Relaxed structures: GeSe

In GeSe, every Se atom was replaced by S or Te. Each began in the structure of GeSe, and the atoms and the lattice relaxed within its symmetry.

GeS (Pnma), held on the lattice of GeSe, relaxed in rev-vdW-DF2 (VASP):
{"group": "Pnma", "cell": {"a": 11.003, "b": 3.891, "c": 4.381}, "sites": [["Ge", "4c", 0.1311, 0.25, 0.1301], ["S", "4c", 0.1537, 0.75, 0.494]]}
